Relaxed structures: HfNbAl6

In HfNbAl6, one Al atom in 18 (next to 8 Al, 3 Hf and 1 Nb) was replaced by Fe, Ge or Sn. All runs used one cell of 24 atoms, in which the atoms and the lattice relaxed.

Fe substituting for Al (next to 8 Al, 3 Hf and 1 Nb) in HfNbAl6 (C2/m), 1 in 18, spin-polarized, relaxed in PBE:
24
Lattice="4.7752 -5.8216 -0.0097 -4.7752 -5.8216 0.0097 3.161 0 -7.1444" pbc="T T T"
Nb 7.933 -5.822 -7.151
Al 0.384 -7.775 -6.294
Al 5.161 -5.822 -6.273
Al 0.384 -3.868 -6.294
Al 2.408 -9.7 -5.391
Al 2.408 -1.943 -5.391
Al 2.499 -5.822 -5.335
Al 4.364 -7.755 -4.473
Al -0.397 -5.822 -4.504
Al 4.364 -3.889 -4.473
Hf 1.616 -7.742 -3.56
Hf 6.31 -5.822 -3.577
Hf 1.616 -3.901 -3.56
Fe 3.547 -5.822 -2.692
Al -1.216 -7.718 -2.626
Al -1.216 -3.925 -2.626
Al 0.638 -9.727 -1.795
Al 0.638 -1.916 -1.795
Al 0.872 -5.822 -1.718
Al 2.794 -7.727 -0.904
Al 2.794 -3.916 -0.904
Al -1.989 -5.822 -0.843
Nb -0.004 -7.761 -0.001
Nb -0.004 -3.882 -0.001

Ge substituting for Al (next to 8 Al, 3 Hf and 1 Nb) in HfNbAl6 (C2/m), 1 in 18, relaxed in PBE:
24
Lattice="4.7865 -5.8378 -0.0043 -4.7865 -5.8378 0.0043 3.1605 0 -7.1352" pbc="T T T"
Nb 3.164 -7.788 -7.131
Nb 3.164 -3.888 -7.131
Al 5.155 -5.838 -6.255
Al 0.368 -7.784 -6.247
Al 0.368 -3.892 -6.247
Al 2.392 -9.737 -5.378
Al 2.335 -5.838 -5.442
Al 2.392 -1.939 -5.378
Al 4.381 -7.795 -4.492
Al -0.421 -5.838 -4.474
Al 4.381 -3.881 -4.492
Hf 1.596 -7.763 -3.564
Hf 6.34 -5.838 -3.556
Hf 1.596 -3.913 -3.564
Al -1.207 -7.796 -2.662
Ge 3.583 -5.838 -2.667
Al -1.207 -3.879 -2.662
Al 0.683 -5.838 -1.759
Al 0.829 -9.699 -1.727
Al 0.829 -1.977 -1.727
Al 2.793 -7.782 -0.868
Al -2.013 -5.838 -0.883
Al 2.793 -3.894 -0.868
Nb 4.779 -5.838 -0.025

Sn substituting for Al (next to 8 Al, 3 Hf and 1 Nb) in HfNbAl6 (C2/m), 1 in 18, relaxed in PBE:
24
Lattice="4.8206 -5.872 0.0005 -4.8206 -5.872 -0.0005 3.1758 0 -7.1728" pbc="T T T"
Nb 3.176 -7.833 -7.171
Nb -1.638 -5.872 -7.158
Nb 3.176 -3.911 -7.171
Al 0.364 -7.801 -6.278
Al 5.18 -5.872 -6.293
Al 0.364 -3.943 -6.278
Al 2.333 -5.872 -5.478
Al 2.409 -9.789 -5.41
Al 2.409 -1.955 -5.41
Al 4.421 -7.87 -4.558
Al 4.421 -3.874 -4.558
Al -0.432 -5.872 -4.489
Hf 1.577 -7.837 -3.594
Hf -3.22 -5.872 -3.588
Hf 1.577 -3.907 -3.594
Al -1.215 -7.859 -2.68
Sn 3.599 -5.872 -2.675
Al -1.215 -3.885 -2.68
Al 0.654 -5.872 -1.782
Al 0.862 -9.761 -1.718
Al 0.862 -1.983 -1.718
Al -2.022 -5.872 -0.902
Al 2.795 -7.87 -0.826
Al 2.795 -3.874 -0.826
